Relaxed structures: MgCdTe2

In MgCdTe2, one Te atom in 18 (next to 3 Cd and 1 Mg) was replaced by As, Sb or Bi. All runs used one cell of 36 atoms, in which the atoms and the lattice relaxed.

As substituting for Te (next to 3 Cd and 1 Mg) in MgCdTe2 (P3m1), 1 in 18, spin-polarized, relaxed in r2SCAN (VASP):
{"group": "R3m", "cell": {"a": 13.706, "c": 22.595}, "sites": [["As", "3a", 0, 0, 0.4528], ["Cd", "9b", 0.2016, 0.1008, 0.4993], ["Cd", "9b", 0.2213, 0.4427, 0.5007], ["Cd", "9b", 0.2222, 0.4444, 0.8352], ["Mg", "3a", 0, 0, 0.3385], ["Mg", "3a", 0, 0, 0.6663], ["Mg", "3a", 0, 0, 0.9987], ["Mg", "18c", 0.0009, 0.3334, 0.3327], ["Te", "3a", 0, 0, 0.1227], ["Te", "3a", 0, 0, 0.7904], ["Te", "9b", 0.2212, 0.1106, 0.2935], ["Te", "9b", 0.2216, 0.1108, 0.6254], ["Te", "9b", 0.2219, 0.4439, 0.6265], ["Te", "18c", 0.0038, 0.3351, 0.1237]]}

As substituting for Te (next to 3 Cd and 1 Mg) in MgCdTe2 (P3m1), 1 in 18, spin-polarized, relaxed in PBEsol (VASP):
{"group": "R3m", "cell": {"a": 13.62, "c": 22.452}, "sites": [["As", "3a", 0, 0, 0.4537], ["Cd", "9b", 0.2026, 0.1013, 0.499], ["Cd", "9b", 0.2214, 0.4428, 0.5004], ["Cd", "9b", 0.2221, 0.4442, 0.8351], ["Mg", "3a", 0, 0, 0.3388], ["Mg", "3a", 0, 0, 0.6664], ["Mg", "3a", 0, 0, 0.9988], ["Mg", "18c", 0.0009, 0.3336, 0.3329], ["Te", "3a", 0, 0, 0.1234], ["Te", "3a", 0, 0, 0.791], ["Te", "9b", 0.2209, 0.1105, 0.2931], ["Te", "9b", 0.2216, 0.1108, 0.6247], ["Te", "9b", 0.222, 0.4439, 0.6257], ["Te", "18c", 0.0037, 0.3349, 0.1243]]}

Sb substituting for Te (next to 3 Cd and 1 Mg) in MgCdTe2 (P3m1), 1 in 18, spin-polarized, relaxed in r2SCAN (VASP):
{"group": "R3m", "cell": {"a": 13.763, "c": 22.703}, "sites": [["Cd", "9b", 0.214, 0.107, 0.1695], ["Cd", "9b", 0.2218, 0.4436, 0.1677], ["Cd", "9b", 0.2219, 0.4439, 0.5002], ["Mg", "3a", 0, 0, 0.3338], ["Mg", "3a", 0, 0, 0.6654], ["Mg", "3a", 0, 0, 0.9961], ["Mg", "18c", 0.0007, 0.3336, 0.6663], ["Sb", "3a", 0, 0, 0.1189], ["Te", "3a", 0, 0, 0.4575], ["Te", "3a", 0, 0, 0.7892], ["Te", "9b", 0.2215, 0.4431, 0.6249], ["Te", "9b", 0.222, 0.444, 0.2932], ["Te", "9b", 0.2221, 0.4441, 0.9612], ["Te", "18c", 0.0024, 0.3349, 0.7902]]}

Sb substituting for Te (next to 3 Cd and 1 Mg) in MgCdTe2 (P3m1), 1 in 18, spin-polarized, relaxed in PBEsol (VASP):
{"group": "R3m", "cell": {"a": 13.67, "c": 22.545}, "sites": [["Cd", "9b", 0.2133, 0.1067, 0.1692], ["Cd", "9b", 0.2218, 0.4435, 0.1675], ["Cd", "9b", 0.2218, 0.4436, 0.5], ["Mg", "3a", 0, 0, 0.3336], ["Mg", "3a", 0, 0, 0.6654], ["Mg", "3a", 0, 0, 0.9965], ["Mg", "18c", 0.0008, 0.3336, 0.6665], ["Sb", "3a", 0, 0, 0.1194], ["Te", "3a", 0, 0, 0.458], ["Te", "3a", 0, 0, 0.7898], ["Te", "9b", 0.2215, 0.4431, 0.6243], ["Te", "9b", 0.222, 0.4439, 0.2926], ["Te", "9b", 0.222, 0.4439, 0.9607], ["Te", "18c", 0.0025, 0.3348, 0.7909]]}

Bi substituting for Te (next to 3 Cd and 1 Mg) in MgCdTe2 (P3m1), 1 in 18, spin-polarized, relaxed in r2SCAN (VASP):
{"group": "R3m", "cell": {"a": 13.783, "c": 22.735}, "sites": [["Bi", "3a", 0, 0, 0.4501], ["Cd", "9b", 0.2177, 0.1088, 0.5042], ["Cd", "9b", 0.2216, 0.4432, 0.8326], ["Cd", "9b", 0.2219, 0.4438, 0.5013], ["Mg", "3a", 0, 0, 0.3248], ["Mg", "3a", 0, 0, 0.6676], ["Mg", "3a", 0, 0, 0.999], ["Mg", "18c", 0.001, 0.3335, 0.9999], ["Te", "3a", 0, 0, 0.1227], ["Te", "3a", 0, 0, 0.7912], ["Te", "9b", 0.2209, 0.4419, 0.9574], ["Te", "9b", 0.222, 0.444, 0.2956], ["Te", "9b", 0.222, 0.444, 0.6268], ["Te", "18c", 0.0022, 0.3351, 0.1236]]}

Bi substituting for Te (next to 3 Cd and 1 Mg) in MgCdTe2 (P3m1), 1 in 18, spin-polarized, relaxed in PBEsol (VASP):
{"group": "R3m", "cell": {"a": 13.692, "c": 22.572}, "sites": [["Bi", "3a", 0, 0, 0.4501], ["Cd", "9b", 0.2166, 0.1083, 0.504], ["Cd", "9b", 0.2214, 0.4428, 0.8324], ["Cd", "9b", 0.2219, 0.4438, 0.5012], ["Mg", "3a", 0, 0, 0.3245], ["Mg", "3a", 0, 0, 0.6676], ["Mg", "3a", 0, 0, 0.999], ["Mg", "18c", 0.001, 0.3335, 0.0001], ["Te", "3a", 0, 0, 0.1234], ["Te", "3a", 0, 0, 0.7919], ["Te", "9b", 0.2208, 0.4416, 0.9568], ["Te", "9b", 0.2219, 0.4439, 0.2951], ["Te", "9b", 0.2219, 0.4439, 0.6262], ["Te", "18c", 0.0025, 0.3352, 0.1243]]}
